Relaxed structures: WMo

The outermost plane of W on both faces of a (001) film of WMo was replaced by V, Ge or Nb. The film has 8 atoms in its cell. They relaxed, at the in-plane lattice that an earlier step gave it.

A (001) film of WMo, about 10 Å thick ({211} on the underlying cubic axes), relaxed in PBEsol (VASP):
8
Lattice="2.7207 0 0 0 4.4542 0 0 0 21.975" pbc="T T F"
W 0.843 3.341 6.687
Mo 1.782 1.114 7.752
Mo 0.041 3.341 9.056
W 0.918 1.114 10.316
W 1.809 3.341 11.659
Mo 2.685 1.114 12.919
Mo 0.944 3.341 14.223
W 1.883 1.114 15.288

A (001) film of WMo, about 10 Å thick ({211} on the underlying cubic axes), with V for the outermost W, relaxed in PBEsol (VASP):
8
Lattice="2.7207 0 0 0 4.4542 0 0 0 21.5971" pbc="T T F"
V 0.826 3.341 6.605
Mo 1.775 1.114 7.615
Mo 0.017 3.341 8.855
W 0.913 1.114 10.152
W 1.813 3.341 11.445
Mo 2.709 1.114 12.742
Mo 0.951 3.341 13.982
V 1.9 1.114 14.992

A (001) film of WMo, about 10 Å thick ({211} on the underlying cubic axes), with Ge for the outermost W, relaxed in PBEsol (VASP):
8
Lattice="2.7207 0 0 0 4.4542 0 0 0 21.5971" pbc="T T F"
Ge 0.808 3.341 6.433
Mo 1.863 1.114 7.607
Mo 2.685 3.341 8.907
W 0.93 1.114 10.151
W 1.797 3.341 11.446
Mo 0.042 1.114 12.69
Mo 0.864 3.341 13.991
Ge 1.919 1.114 15.164

A (001) film of WMo, about 10 Å thick ({211} on the underlying cubic axes), with Nb for the outermost W, relaxed in PBEsol (VASP):
8
Lattice="2.7207 0 0 0 4.4542 0 0 0 21.5971" pbc="T T F"
Nb 0.85 3.341 6.409
Mo 1.806 1.114 7.611
Mo 0.018 3.341 8.867
W 0.908 1.114 10.15
W 1.818 3.341 11.447
Mo 2.708 1.114 12.73
Mo 0.92 3.341 13.986
Nb 1.876 1.114 15.188
